Relaxed structures: Rb2MoO4

A uniaxial stress strained Rb2MoO4 along [100]. Positive strain is tensile. The atoms and the rest of the lattice relaxed, so that the only stress is the imposed one.

Rb2MoO4 (C2/m), relaxed in PBE (Quantum ESPRESSO):
{"group": "C2/m", "cell": {"a": 13.004, "b": 6.394, "c": 7.997, "beta": 115.93}, "sites": [["Mo", "4i", 0.1766, 0, 0.2259], ["O", "4i", 0.0954, 0, 0.3572], ["O", "4i", 0.1731, 0.5, 0.6276], ["O", "8j", 0.1435, 0.228, 0.0837], ["Rb", "4i", 0.0138, 0.5, 0.2384], ["Rb", "4i", 0.1563, 0, 0.7487]]}

Rb2MoO4 (C2/m), +1% uniaxial strain along [100], relaxed in PBE (Quantum ESPRESSO):
{"group": "C2/m", "cell": {"a": 13.134, "b": 6.369, "c": 7.997, "beta": 116.2}, "sites": [["Mo", "4i", 0.1762, 0, 0.2256], ["O", "4i", 0.0957, 0, 0.3565], ["O", "4i", 0.1745, 0.5, 0.6276], ["O", "8j", 0.1431, 0.2289, 0.0829], ["Rb", "4i", 0.014, 0.5, 0.2386], ["Rb", "4i", 0.1569, 0, 0.7487]]}

Rb2MoO4 (C2/m), +2% uniaxial strain along [100], relaxed in PBE (Quantum ESPRESSO):
{"group": "C2/m", "cell": {"a": 13.264, "b": 6.346, "c": 7.998, "beta": 116.47}, "sites": [["Mo", "4i", 0.1759, 0, 0.2253], ["O", "4i", 0.0964, 0, 0.356], ["O", "4i", 0.1757, 0.5, 0.6278], ["O", "8j", 0.1428, 0.2296, 0.0822], ["Rb", "4i", 0.0145, 0.5, 0.2388], ["Rb", "4i", 0.1575, 0, 0.749]]}

Rb2MoO4 (C2/m), +3% uniaxial strain along [100], relaxed in PBE (Quantum ESPRESSO):
{"group": "C2/m", "cell": {"a": 13.394, "b": 6.324, "c": 8.0, "beta": 116.74}, "sites": [["Mo", "4i", 0.1756, 0, 0.2249], ["O", "4i", 0.097, 0, 0.3555], ["O", "4i", 0.177, 0.5, 0.6279], ["O", "8j", 0.1425, 0.2303, 0.0814], ["Rb", "4i", 0.0152, 0.5, 0.239], ["Rb", "4i", 0.1583, 0, 0.7491]]}

Rb2MoO4 (C2/m), +3% uniaxial strain along [100], other dimensions held, relaxed in PBE (Quantum ESPRESSO):
{"group": "C2/m", "cell": {"a": 13.394, "b": 6.394, "c": 8.042, "beta": 116.58}, "sites": [["Mo", "4i", 0.1763, 0, 0.226], ["O", "4i", 0.0981, 0, 0.3568], ["O", "4i", 0.1765, 0.5, 0.6281], ["O", "8j", 0.1431, 0.2282, 0.0835], ["Rb", "4i", 0.0158, 0.5, 0.2388], ["Rb", "4i", 0.1587, 0, 0.7502]]}
